Relaxed structures: SiO2

In SiO2, one Si atom in 9 was replaced by Ga, Ge or Ag. All runs used one cell of 27 atoms, in which the atoms and the lattice relaxed.

Ge substituting for Si in SiO2 (P3221), 1 in 9, relaxed in PBE (VASP):
27
Lattice="-2.5236 -4.3557 5.5206 5.0491 0.0207 5.5378 -2.4994 4.3552 5.5312" pbc="T T T"
Si 2.398 -0.003 3.654
O 1.413 1.099 4.339
O -1.757 -0.674 4.94
Si -1.142 -2.04 5.571
O -2.259 2.558 6.211
O 0.3 -1.727 6.258
O 0.262 1.812 6.619
O -2.123 -2.636 6.734
Si -1.179 2.072 7.332
Si 1.336 -2.255 7.404
O 0.825 -3.662 8.046
O -1.677 0.684 8.026
O 3.341 0.577 8.126
O -1.027 3.218 8.48
O 1.431 -1.154 8.604
O -3.689 -1.014 8.56
Si -2.622 0.047 9.193
Si 2.368 -0.017 9.293
O 1.43 1.142 9.943
O -3.485 1.218 9.913
O -1.683 -0.694 10.294
O 0.836 3.687 10.344
Si -1.204 -2.083 10.988
Si 1.333 2.318 11.071
O 0.267 -1.793 11.624
O 0.287 1.866 12.237
Ge 1.336 -2.285 12.915

Ag substituting for Si in SiO2 (P3221), 1 in 9, spin-polarized, relaxed in PBE (VASP) (doubtful):
27
Lattice="-2.768 -4.6116 5.1184 5.3776 0.0917 5.118 -2.5856 4.4784 5.0972" pbc="T T T"
Si 2.756 0.095 3.411
O -1.945 -1.142 4.33
O 1.937 1.054 4.438
Si -1.317 -2.37 5.189
Si 1.24 2.28 5.227
O 0.202 -1.936 5.593
O -0.13 1.737 5.926
O -2.654 2.528 6.087
O -2.119 -2.72 6.589
Si 1.337 -2.3 6.701
Si -1.302 2.269 6.929
O -3.396 -0.512 7.041
O 3.617 0.408 7.189
O 0.884 -3.602 7.541
O 1.463 -1.021 7.707
O -0.865 3.648 7.664
O -1.555 1.105 8.038
Si 2.617 -0.102 8.402
Si -2.693 0.009 8.442
O 1.902 1.115 9.188
O -1.947 -1.15 9.302
O -3.838 0.748 9.363
O 1.184 3.646 9.364
Si 1.482 2.303 10.218
O 0.164 1.867 11.063
O -0.584 -1.719 11.557
Ag 1.284 -2.297 11.933
